Relaxed structures: K2SnWO6

In K2SnWO6, every Sn atom was replaced by Ti or Zr. Each began in the structure of K2SnWO6, and the atoms and the lattice relaxed within its symmetry.

K2SnWO6 (P4/mmm), relaxed in TPSS (VASP):
{"group": "P4/mmm", "cell": {"a": 3.999, "c": 8.187}, "sites": [["K", "2h", 0.5, 0.5, 0.2609], ["O", "2e", 0, 0.5, 0.5], ["O", "2f", 0, 0.5, 0], ["O", "2g", 0, 0, 0.2299], ["Sn", "1b", 0, 0, 0.5], ["W", "1a", 0, 0, 0]]}

K2ZrWO6 (P4/mmm), relaxed in PBEsol (VASP):
{"group": "P4/mmm", "cell": {"a": 4.025, "c": 8.157}, "sites": [["K", "2h", 0.5, 0.5, 0.2579], ["O", "2e", 0, 0.5, 0.5], ["O", "2f", 0, 0.5, 0], ["O", "2g", 0, 0, 0.229], ["W", "1a", 0, 0, 0], ["Zr", "1b", 0, 0, 0.5]]}

K2ZrWO6 (P4/mmm), relaxed in TPSS (VASP):
{"group": "P4/mmm", "cell": {"a": 4.053, "c": 8.225}, "sites": [["K", "2h", 0.5, 0.5, 0.2568], ["O", "2e", 0, 0.5, 0.5], ["O", "2f", 0, 0.5, 0], ["O", "2g", 0, 0, 0.2284], ["W", "1a", 0, 0, 0], ["Zr", "1b", 0, 0, 0.5]]}
